Relaxed structures: AuCuCoSn

In AuCuCoSn, every Au atom was replaced by Pd or Bi. Each began in the structure of AuCuCoSn, and the atoms and the lattice relaxed within its symmetry.

AuCuCoSn (P3m1), relaxed in LDA (GPAW):
{"group": "P3m1", "cell": {"a": 3.915, "c": 4.862}, "sites": [["Au", "1c", "2/3", "1/3", 0.7671], ["Co", "1a", 0, 0, 0.0067], ["Cu", "1a", 0, 0, 0.5069], ["Sn", "1b", "1/3", "2/3", 0.2193]]}

AuCuCoSn (P3m1), relaxed in vdW-DF-C09 (SIESTA):
{"group": "P3m1", "cell": {"a": 3.957, "c": 4.908}, "sites": [["Au", "1c", "2/3", "1/3", 0.7666], ["Co", "1a", 0, 0, 0.0042], ["Cu", "1a", 0, 0, 0.5083], ["Sn", "1b", "1/3", "2/3", 0.2209]]}

PdCuCoSn (P3m1), unstable to distortion according to a learned potential, relaxed in LDA (GPAW):
{"group": "P3m1", "cell": {"a": 3.828, "c": 4.827}, "sites": [["Co", "1a", 0, 0, 0.995], ["Cu", "1a", 0, 0, 0.5077], ["Pd", "1c", "2/3", "1/3", 0.7731], ["Sn", "1b", "1/3", "2/3", 0.2242]]}

PdCuCoSn (P3m1), unstable to distortion according to a learned potential, relaxed in vdW-DF-C09 (SIESTA):
{"group": "P3m1", "cell": {"a": 3.881, "c": 4.892}, "sites": [["Co", "1a", 0, 0, 0.9943], ["Cu", "1a", 0, 0, 0.5089], ["Pd", "1c", "2/3", "1/3", 0.7717], ["Sn", "1b", "1/3", "2/3", 0.2251]]}

BiCuCoSn (P3m1), relaxed in LDA (GPAW):
{"group": "P3m1", "cell": {"a": 4.006, "c": 5.085}, "sites": [["Bi", "1c", "2/3", "1/3", 0.7706], ["Co", "1a", 0, 0, 0.0083], ["Cu", "1a", 0, 0, 0.4935], ["Sn", "1b", "1/3", "2/3", 0.2276]]}

BiCuCoSn (P3m1), relaxed in vdW-DF-C09 (SIESTA):
{"group": "P3m1", "cell": {"a": 4.083, "c": 5.135}, "sites": [["Bi", "1c", "2/3", "1/3", 0.7687], ["Co", "1a", 0, 0, 0.0099], ["Cu", "1a", 0, 0, 0.4929], ["Sn", "1b", "1/3", "2/3", 0.2284]]}

BiCuCoSn (P3m1), held on the lattice of AuCuCoSn, relaxed in PBEsol (VASP):
{"group": "P3m1", "cell": {"a": 3.954, "c": 4.902}, "sites": [["Bi", "1c", "2/3", "1/3", 0.7674], ["Co", "1a", 0, 0, 0.0064], ["Cu", "1a", 0, 0, 0.4948], ["Sn", "1b", "1/3", "2/3", 0.2314]]}

BiCuCoSn (P3m1), held on the lattice of AuCuCoSn, relaxed in LDA (GPAW):
{"group": "P3m1", "cell": {"a": 3.915, "c": 4.862}, "sites": [["Bi", "1c", "2/3", "1/3", 0.7677], ["Co", "1a", 0, 0, 0.0057], ["Cu", "1a", 0, 0, 0.4948], ["Sn", "1b", "1/3", "2/3", 0.2318]]}

BiCuCoSn (P3m1), held on the lattice of AuCuCoSn, relaxed in vdW-DF-C09 (SIESTA):
{"group": "P3m1", "cell": {"a": 3.958, "c": 4.906}, "sites": [["Bi", "1c", "2/3", "1/3", 0.7659], ["Co", "1a", 0, 0, 0.007], ["Cu", "1a", 0, 0, 0.4945], ["Sn", "1b", "1/3", "2/3", 0.2326]]}
